Relaxed structures: HfPtPd2Ge2

Shear strain was applied to HfPtPd2Ge2 between [100] and [010]. The strain is the decrease of the right angle between them, in hundredths of a radian. Indices refer to the conventional cell of the ordered crystal (P2/m). Only the atoms relaxed in the strained cells.

HfPtPd2Ge2 (P2/m), +1.2% shear strain between [100] and [010], relaxed in PBE (VASP):
{"group": "P-1", "cell": {"a": 4.063, "b": 6.168, "c": 8.463, "alpha": 69.88, "beta": 89.76, "gamma": 89.31}, "sites": [["Ge", "2i", 0.0034, 0.2501, 0.9519], ["Ge", "2i", 0.4984, 0.4576, 0.3462], ["Hf", "2i", 0.0005, 0.7721, 0.3771], ["Pd", "2i", 0.0004, 0.7302, 0.7347], ["Pd", "2i", 0.4987, 0.989, 0.8374], ["Pt", "1e", 0.5, 0.5, 0], ["Pt", "1f", 0.5, 0, 0.5]]}

HfPtPd2Ge2 (P2/m), +2.4% shear strain between [100] and [010], relaxed in PBE (VASP):
{"group": "P-1", "cell": {"a": 4.063, "b": 6.168, "c": 8.463, "alpha": 69.88, "beta": 89.53, "gamma": 88.62}, "sites": [["Ge", "2i", 0.0067, 0.2502, 0.9519], ["Ge", "2i", 0.4968, 0.4575, 0.3463], ["Hf", "2i", 0.0011, 0.7722, 0.3771], ["Pd", "2i", 0.0007, 0.7301, 0.7348], ["Pd", "2i", 0.4975, 0.989, 0.8374], ["Pt", "1e", 0.5, 0.5, 0], ["Pt", "1f", 0.5, 0, 0.5]]}

HfPtPd2Ge2 (P2/m), +3.6% shear strain between [100] and [010], relaxed in PBE (VASP):
{"group": "P-1", "cell": {"a": 4.064, "b": 6.169, "c": 8.463, "alpha": 69.88, "beta": 89.29, "gamma": 87.94}, "sites": [["Ge", "2i", 0.01, 0.2503, 0.9518], ["Ge", "2i", 0.4953, 0.4571, 0.3463], ["Hf", "2i", 0.0017, 0.7724, 0.3771], ["Pd", "2i", 0.0009, 0.73, 0.7349], ["Pd", "2i", 0.4961, 0.9891, 0.8374], ["Pt", "1e", 0.5, 0.5, 0], ["Pt", "1f", 0.5, 0, 0.5]]}
